Cubic Mo6Co6C from first principles

The starting structure is Materials Project mp-1193869.

Method
VASP relaxed the atoms and the lattice in PBE, with PBE PAW potentials (C, Co, Mo_pv), a 520 eV cutoff, Gaussian smearing of 0.1 eV and 4×4×4 k-points along the computed cell's own vectors. The spins are collinear and spin–orbit coupling is left out, so no moment has an orbital part. An atom's moment is the part within a sphere round it, so the atoms' moments needn't add up to the cell's.

Computing times, on virtual CPUs of a shared Intel Xeon server
Method | k-points | Work | Runs | Total CPU time
PBE (VASP) | 4×4×4 | 1 cell of 26 atoms, relaxed | 4 | 4 h
A total includes any relaxation, mostly from another method's geometry, and further runs for band edges, spin states, other properties or references, whose cells and meshes can differ.

The PBE formation energy is against the pure elements, each relaxed by the same method, and has no fitted corrections. In a test on known compounds, such values lay typically 0.05 eV per atom from measured enthalpies, and over 0.18 in one case of ten. It doesn't show whether the crystal is stable against other compounds.

Structure
The crystal is cubic, Fd-3m (No. 227, origin choice 1), with a = 10.848 Å. These and the sites are of the conventional cell, and the computed one has 26 atoms.

Element | Site | Position | Spin moment in PBE (μB)
C | 8b | 0, 0, 1/2 | 0.00
Co | 32e | 0.1679, 0.1679, 0.3321 | 0.26
Co | 16c | 0.1250, 0.1250, 0.1250 | 0.25
Mo | 48f | 0, 0, 0.3016 | 0.00

Results
Net spin moment of the 26-atom cell: PBE gives 3.11 μB
Formation energy: PBE gives −0.061 eV/atom
Volume: PBE gives 12.28 Å³ per atom

In PBE the state given has parallel spins, and no gap or one of under 0.1 eV. Its spins started with sizes of 2.5 μB on Co. The crystal was first relaxed from a start with parallel spins, and two other patterns of signs were then tried at that geometry. Both ended with much the same moments as the first. An order that wasn't tried may lie lower. The relaxation kept the symmetry of the atoms and their starting spins. Any distortions of under 0.02 Å were then averaged out.

Experiment
The measured lattice constant a is 10.903 Å at 295 K (Waki et al., 2013; one of 2 reports), while PBE gives 10.848 Å.